Relaxed structures: RuSn2

Superlattices of RuSn2 and RuIn2 were built with (001) interfaces. Each has n planes of Sn and then n of In, and n was varied. Each stands free: its atoms and lattice relaxed, so the two kinds of layer share one in-plane lattice. The two pure crystals are given unstrained, in the same structure.

RuInSn (P4/mbm), 1 + 1 superlattice, relaxed in PBEsol (Quantum ESPRESSO):
{"group": "P4/mbm", "cell": {"a": 6.367, "c": 5.878}, "sites": [["In", "4g", 0.2201, 0.7201, 0], ["Ru", "4e", 0, 0, 0.2572], ["Sn", "4h", 0.16, 0.34, 0.5]]}

RuInSn (P4/nbm), 2 + 2 superlattice, relaxed in PBEsol (Quantum ESPRESSO):
{"group": "P4/nbm", "origin": 2, "cell": {"a": 6.375, "c": 11.768}, "sites": [["In", "8m", 0.0237, 0.5237, 0.1288], ["Ru", "2a", 0.25, 0.25, 0], ["Ru", "2b", 0.25, 0.25, 0.5], ["Ru", "4g", 0.25, 0.25, 0.2577], ["Sn", "8m", 0.0889, 0.5889, 0.6204]]}
